Relaxed structures: Hf4ZrSe8Te2

Sheets with different numbers of layers were taken from layered Hf4ZrSe8Te2, stacked as in the bulk. Each sheet stands free in vacuum, and its atoms and in-plane lattice relaxed.

Hf4ZrSe8Te2 (Cm), relaxed in rVV10:
{"group": "Cm", "cell": {"a": 23.719, "b": 3.829, "c": 9.187, "beta": 103.75}, "sites": [["Hf", "2a", 0.106, 0.5, 0.8071], ["Hf", "2a", 0.202, 0, 0.6031], ["Hf", "2a", 0.2983, 0.5, 0.3974], ["Hf", "2a", 0.4999, 0.5, 0.9997], ["Se", "2a", 0.0876, 0, 0.5908], ["Se", "2a", 0.1168, 0, 0.0191], ["Se", "2a", 0.1832, 0.5, 0.3881], ["Se", "2a", 0.2202, 0.5, 0.8201], ["Se", "2a", 0.279, 0, 0.1814], ["Se", "2a", 0.3168, 0, 0.6134], ["Se", "2a", 0.3834, 0.5, 0.9775], ["Se", "2a", 0.4124, 0.5, 0.4111], ["Te", "2a", 0.022, 0.5, 0.2428], ["Te", "2a", 0.4786, 0, 0.7566], ["Zr", "2a", 0.394, 0, 0.192]]}

A sheet of Hf4ZrSe8Te2 (Cm), 1 layer, relaxed in r2SCAN+D3(BJ):
15
Lattice="16.601 -0.0069 0 -0.4352 3.7833 0 0 0 16.6449" pbc="T T F"
Te 15.287 1.759 6.479
Se 11.735 3.267 6.735
Se 2.21 0.254 6.848
Se 8.73 1.004 6.767
Se 5.294 2.526 6.793
Hf 6.579 0.757 8.34
Hf 13.027 1.499 8.283
Hf 9.592 3.02 8.298
Hf 16.157 3.775 8.323
Zr 3.129 2.277 8.357
Se 10.896 1.253 9.841
Se 13.925 3.519 9.782
Se 4.454 0.512 9.915
Se 7.452 2.774 9.872
Te 0.858 2.015 10.173

A sheet of Hf4ZrSe8Te2 (Cm), 1 layer, relaxed in rVV10:
15
Lattice="16.7589 0.0005 0 -0.4377 3.8046 0 0 0 16.6449" pbc="T T F"
Te 15.423 1.774 6.445
Se 8.812 1.014 6.736
Se 11.852 3.291 6.713
Se 2.222 0.256 6.804
Se 5.345 2.542 6.753
Hf 16.757 0 8.32
Hf 6.637 0.764 8.343
Hf 13.15 1.513 8.303
Zr 3.164 2.292 8.336
Hf 9.683 3.041 8.299
Se 14.072 3.546 9.822
Se 4.489 0.516 9.939
Se 10.999 1.265 9.883
Se 7.522 2.793 9.906
Te 0.881 2.029 10.205

A sheet of Hf4ZrSe8Te2 (Cm), 2 layers, relaxed in r2SCAN+D3(BJ):
30
Lattice="16.5837 -0.0071 0 -0.4348 3.7799 0 0 0 23.0074" pbc="T T F"
Te 15.217 1.751 6.463
Se 2.187 0.252 6.757
Se 8.757 1.007 6.81
Se 5.327 2.528 6.752
Se 11.722 3.263 6.801
Hf 6.575 0.756 8.327
Hf 13.019 1.498 8.345
Zr 3.12 2.274 8.252
Hf 16.136 3.771 8.276
Hf 9.588 3.018 8.365
Se 4.412 0.508 9.838
Se 13.95 3.52 9.818
Se 10.889 1.253 9.913
Se 7.415 2.768 9.888
Te 0.882 2.016 10.088
Te 5.185 2.511 12.917
Se 15.268 1.756 13.122
Se 11.81 3.274 13.091
Se 2.126 0.245 13.171
Se 8.691 1 13.171
Hf 13.087 1.506 14.647
Hf 6.518 0.75 14.725
Hf 2.956 2.255 14.742
Zr 9.643 3.024 14.654
Hf 16.1 3.767 14.68
Se 4.302 0.495 16.226
Se 10.966 1.262 16.215
Se 0.79 2.006 16.247
Se 13.931 3.518 16.202
Te 7.431 2.77 16.546

A sheet of Hf4ZrSe8Te2 (Cm), 2 layers, relaxed in rVV10:
30
Lattice="16.7545 0.0007 0 -0.4375 3.8032 0 0 0 23.0074" pbc="T T F"
Te 15.358 1.767 6.43
Se 2.195 0.252 6.708
Se 5.382 2.546 6.707
Se 8.848 1.018 6.78
Se 11.846 3.29 6.785
Zr 3.158 2.29 8.222
Hf 6.637 0.764 8.325
Hf 16.308 3.803 8.273
Hf 13.147 1.513 8.372
Hf 9.684 3.041 8.37
Se 4.446 0.511 9.856
Se 7.487 2.788 9.923
Se 14.108 3.55 9.865
Se 10.997 1.265 9.962
Te 0.905 2.031 10.117
Te 5.232 2.529 12.888
Se 11.934 3.3 13.043
Se 8.775 1.009 13.123
Se 15.427 1.775 13.087
Se 2.155 0.248 13.154
Hf 13.219 1.521 14.644
Zr 9.753 3.049 14.629
Hf 6.596 0.759 14.724
Hf 16.266 3.798 14.681
Hf 2.987 2.27 14.772
Se 11.075 1.274 16.235
Se 14.072 3.546 16.233
Se 4.364 0.502 16.272
Se 0.796 2.018 16.291
Te 7.528 2.793 16.579
